Crystal record: Pt2Cd3Sn (R3m)

This crystal was derived from Pt2In3Sn (R3m; itself made from PtIn2 by substitution) by replacing In by Cd.

How was it computed?
We optimised the atoms and lattice with plane-wave PBE in VASP, keeping the symmetry. For comparison we relaxed it with the machine-learned potential PET-MAD-S 1.6.

Computing times, on virtual CPUs of a shared server
Method | k-points | One run
PBE (VASP) | 10×10×10 | 3.7 min on 2 CPUs
PET-MAD-S 1.6 | n/a | under 1 s on 1 CPU
One run is the wall time to compute the 6-atom cell from scratch, at fixed geometry with those k-points, plus any analysis of its bands, orbitals and charges, which differs between methods.

The density of states is a broadened average over interpolated bands, and can be 20% or more from the value at the Fermi level itself.

Where are the atoms?
The crystal is trigonal, R3m (No. 160, hexagonal axes), with a = 4.566 Å, c = 22.350 Å. Its sites are Cd 3a (0, 0, 0.3703), 3a (0, 0, 0.8793), 3a (0, 0, 0.6236); Sn 3a (0, 0, 0.1264); Pt 3a (0, 0, 0.0044), 3a (0, 0, 0.4960).

What is known of its stability?
At 0 K, PET-MAD-S 1.6 finds no imaginary vibration in a supercell of 48 atoms.

What does the calculation predict?
Property | Method and value
Formation energy (eV/atom) | PBE gives −0.316, PET-MAD-S 1.6 gives −0.371
Volume per atom (Å³) | PBE gives 22.42, PET-MAD-S 1.6 gives 21.76
Bulk modulus (GPa) | PET-MAD-S 1.6 gives 94
Density of states at E_F (states/eV per atom) | PBE gives 0.46

It has no band gap in PBE.